Zr2Co2PSb (R3m)

This crystal was modelled from Zr2Co2BiSb (R3m; itself made from ZrCoBi by substitution) by replacing Bi by P.

Method
Structure relaxed by PBE in the program VASP. Also run on that structure: r2SCAN (VASP). Relaxed separately: the machine-learned potential PET-OMat-S and PBEsol (GPAW).

Computing times, on virtual CPUs of a shared server
Method | k-points | One run
PBE (VASP) | 7×7×7 | not given
PBEsol (GPAW) | 7×7×7 | 7.5 min on 2 CPUs
r2SCAN (VASP) | 7×7×7 | not given
PET-OMat-S | n/a | under 1 s on 1 CPU
One run is the wall time to compute the 6-atom cell from scratch, at fixed geometry with those k-points, plus any analysis of its bands, orbitals and charges, which differs between methods.

The properties listed below are for a state with no moment on Co. The formation energy's elemental references include orthorhombic P.

Structure
The crystal is trigonal (R3m). Its primitive cell in JSON:
{"lattice_angstrom": [[2.0851, 3.6115, 0.0], [-2.0851, 3.6115, 0.0], [0.0, -2.4077, 6.8521]], "species": ["Co", "Co", "Zr", "Zr", "Sb", "P"], "fractional": [[0.8696, 0.8696, 0.6088], [0.3776, 0.3776, 0.1328], [0.0061, 0.0061, 0.0183], [0.4949, 0.4949, 0.4847], [0.2497, 0.2497, 0.7492], [0.752, 0.752, 0.2561]]}

Properties
Band gap (eV): PBE gives 1.03, r2SCAN gives 1.16, PBEsol gives 1.07
Formation energy (eV/atom): PBE gives −0.835, PET-OMat-S gives −0.838, PBEsol gives −0.913
Volume per atom (Å³): PBE gives 17.20, PET-OMat-S gives 17.14, PBEsol gives 16.58
Bulk modulus (GPa): PBE gives 148, PET-OMat-S gives 145
Harmonic-mean electron mass (m_e): PBE gives 2.172, PBEsol gives 2.113
Shear modulus (GPa): PBE gives 76, PET-OMat-S gives 81
Highest TO phonon at Γ (cm⁻¹): PBE gives 286, PET-OMat-S gives 290

In PBE the conduction edge is mainly Co d.

Stability
At 0 K, PBE finds no imaginary vibration at the zone centre.